Relaxed structures: MgCd2ZnS4

In MgCd2ZnS4 at 3 GPa, every S atom was replaced by O, Se or Te. Each began in the structure of MgCd2ZnS4, and the atoms and the lattice relaxed at 3 GPa within its symmetry.

MgCd2ZnO4 (Pmmm), at 3 GPa, relaxed in PBE:
{"group": "Pmmm", "cell": {"a": 3.222, "b": 4.541, "c": 6.428}, "sites": [["Cd", "2q", 0, 0, 0.2504], ["Mg", "1f", 0.5, 0.5, 0], ["O", "1b", 0.5, 0, 0], ["O", "1d", 0.5, 0, 0.5], ["O", "2r", 0, 0.5, 0.2451], ["Zn", "1h", 0.5, 0.5, 0.5]]}

MgCd2ZnSe4 (Pmmm), at 3 GPa, relaxed in PBE:
{"group": "Pmmm", "cell": {"a": 3.91, "b": 5.525, "c": 7.821}, "sites": [["Cd", "2q", 0, 0, 0.2515], ["Mg", "1f", 0.5, 0.5, 0], ["Se", "1b", 0.5, 0, 0], ["Se", "1d", 0.5, 0, 0.5], ["Se", "2r", 0, 0.5, 0.2573], ["Zn", "1h", 0.5, 0.5, 0.5]]}

MgCd2ZnTe4 (Pmmm), at 3 GPa, relaxed in PBE:
{"group": "Pmmm", "cell": {"a": 4.169, "b": 5.907, "c": 8.373}, "sites": [["Cd", "2q", 0, 0, 0.2514], ["Mg", "1f", 0.5, 0.5, 0], ["Te", "1b", 0.5, 0, 0], ["Te", "1d", 0.5, 0, 0.5], ["Te", "2r", 0, 0.5, 0.2578], ["Zn", "1h", 0.5, 0.5, 0.5]]}
